Crystal record: Ta3Co2Cu (P4/mmm)

This crystal was built from Ti3Co2Cu (P4/mmm) by replacing Ti by Ta.

Method
Our DFT code relaxed the cell in r2SCAN, with our DFT code's soft PAW datasets, plane waves to 500 eV, Gaussian smearing of 0.1 eV. A copy was also relaxed with the hybrid HSE06 (our DFT code) and PBEsol (our DFT code).

Computing times, on virtual CPUs of a shared AMD EPYC server
Method | k-points | One run
r2SCAN (our DFT code) | 13×13×5 | 39 s on 1 CPU
r2SCAN (VASP) | 13×13×5 | not given
PBEsol (our DFT code) | 13×13×5 | 26 s on 1 CPU
r2SCAN (our DFT code, second run) | 13×13×5 | 21 s on 1 CPU
HSE06 (our DFT code) | 11×11×4 | 36 s on 6 CPUs
RPA@r2SCAN (VASP) | n/a | not given
One run is the wall time to compute the 6-atom cell from scratch, at fixed geometry with those k-points, plus any analysis of its bands, orbitals and charges, which differs between methods. The RPA's time for a cell covers about twenty starts of its program, on the primitive cell and several k-meshes, which count as one run.

The cell's proportions changed by 30% as it relaxed. The properties listed below are for a state with no moment on Co. HSE06 tends to make a metal's bands too wide and its moments too large, so a GGA is often nearer to measurement. The density of states is a broadened average over interpolated bands, and can be 20% or more from the value at the Fermi level itself.

Structure
Tetragonal, P4/mmm (No. 123), with a = 2.777 Å, c = 11.008 Å
Ta 1a (0, 0, 0), 2g (0, 0, 0.3236)
Co 2h (1/2, 1/2, 0.1633)
Cu 1d (1/2, 1/2, 1/2)

Stability
At 0 K, PBEsol finds no imaginary vibration at the zone centre. In r2SCAN it is unstable against its elements. The RPA's numerical error is about 5 meV per atom in a crystal with a clear gap and 15 in one without, or at times three times that, so it doesn't resolve smaller differences. Its formation energies count from magnetic elements whose own energies can be 0.1 to 0.2 eV per atom off. In RPA@r2SCAN (VASP), at the r2SCAN geometry, this crystal's formation energy from the elements is 0.015 eV/atom.

Properties
Property | r2SCAN | HSE06 | PBEsol
Formation energy (eV/atom) | 0.057 | 0.225 | −0.047
Volume per atom (Å³) | 14.15 | 14.18 | 13.95
Bulk modulus (GPa) | n/a | n/a | 224
Density of states at E_F (states/eV per atom) | 0.94 | 0.66 | 0.97
Shear modulus (GPa) | n/a | n/a | 63
Debye temperature from elasticity (K) | n/a | n/a | 293

It has no band gap in r2SCAN, and the states at the Fermi level are mainly Ta d and Co d. It has none in HSE06 either. The force field EAM disagrees on the shear modulus, giving 37 GPa.